Relaxed structures: ReSSe

In ReSSe, every Re atom was replaced by Zr, Mo, Hf or W. Each began in the structure of ReSSe, and the atoms and the lattice relaxed within its symmetry.

HfSSe (P-6m2), relaxed in PBE+D3(BJ) (GPAW):
{"group": "P-6m2", "cell": {"a": 3.571, "c": 12.367}, "sites": [["Hf", "1d", "1/3", "2/3", 0.5], ["Hf", "1e", "2/3", "1/3", 0], ["S", "2i", "2/3", "1/3", 0.3747], ["Se", "2h", "1/3", "2/3", 0.1372]]}

WSSe (P-6m2), held on the lattice of ReSSe, relaxed in PBE+D3(BJ) (GPAW):
{"group": "P-6m2", "cell": {"a": 3.161, "c": 12.347}, "sites": [["S", "2i", "2/3", "1/3", 0.3728], ["Se", "2h", "1/3", "2/3", 0.1399], ["W", "1d", "1/3", "2/3", 0.5], ["W", "1e", "2/3", "1/3", 0]]}
